Relaxed structures: MgAl2

The outermost plane of Al on both faces of a (0001) film of MgAl2 was replaced by Cd, In or Tl. The film has 3 atoms in its cell. They relaxed, at the in-plane lattice that an earlier step gave it.

A (0001) film of MgAl2, about 7 Å thick ({111} on the underlying cubic axes), relaxed in PBEsol (VASP):
3
Lattice="2.9604 0 0 -1.4802 2.5638 0 0 0 17.8999" pbc="T T F"
Al 0 1.709 6.481
Mg 0 0 8.95
Al 1.48 0.855 11.419

A (0001) film of MgAl2, about 7 Å thick ({111} on the underlying cubic axes), with Cd for the outermost Al, relaxed in PBEsol (VASP):
3
Lattice="2.9604 0 0 -1.4802 2.5638 0 0 0 17.9418" pbc="T T F"
Cd 0 1.709 6.253
Mg 0 0 8.971
Cd 1.48 0.855 11.689

A (0001) film of MgAl2, about 7 Å thick ({111} on the underlying cubic axes), with In for the outermost Al, relaxed in PBEsol (VASP):
3
Lattice="2.9604 0 0 -1.4802 2.5638 0 0 0 17.9418" pbc="T T F"
In 0 1.709 6.3
Mg 0 0 8.971
In 1.48 0.855 11.642

A (0001) film of MgAl2, about 7 Å thick ({111} on the underlying cubic axes), with Tl for the outermost Al, relaxed in PBEsol (VASP):
3
Lattice="2.9604 0 0 -1.4802 2.5638 0 0 0 17.9418" pbc="T T F"
Tl 0 1.709 6.201
Mg 0 0 8.971
Tl 1.48 0.855 11.741
